Pt5Rh3 (R-3m)

This crystal was modelled from Pt5Pd3 (R-3m) by replacing Pd by Au, then replacing Au by Rh.

We optimised the atoms and lattice with plane-wave r2SCAN in VASP, keeping the symmetry. For comparison we relaxed it with PBEsol (VASP) and the machine-learned potential MACE-MPA-0.

Computing times, on virtual CPUs of a shared Intel Xeon server
Method | k-points | One run
r2SCAN (VASP) | 8×8×8 | 4.2 min on 4 CPUs
PBEsol (VASP) | 8×8×8 | 3.1 min on 1 CPU
MACE-MPA-0 | n/a | under 1 s on 1 CPU
One run is the wall time to compute the 8-atom cell from scratch, at fixed geometry with those k-points, plus any analysis of its bands, orbitals and charges, which differs between methods.

In a related crystal, the density of states at E_F still moved on a denser k-mesh. The density of states is a broadened average over interpolated bands, and can be 20% or more from the value at the Fermi level itself.

Trigonal, R-3m (No. 166, hexagonal axes), with a = 5.512 Å, c = 13.467 Å
Rh 9d (0, 1/2, 1/2)
Pt 3a (0, 0, 0), 3b (0, 0, 1/2), 9e (0, 1/2, 0)

Property | Method and value
Formation energy (eV/atom) | r2SCAN gives 0.002, PBEsol gives 0.003, MACE-MPA-0 gives −0.004
Volume per atom (Å³) | r2SCAN gives 14.76, PBEsol gives 14.45, MACE-MPA-0 gives 15.09
Bulk modulus (GPa) | MACE-MPA-0 gives 250
Density of states at E_F (states/eV per atom) | r2SCAN gives 1.79, PBEsol gives 1.82

It has no band gap in r2SCAN, and the states at the Fermi level are mainly Pt d and Rh d.

At 0 K, MACE-MPA-0 finds no imaginary vibration in a supercell of 64 atoms.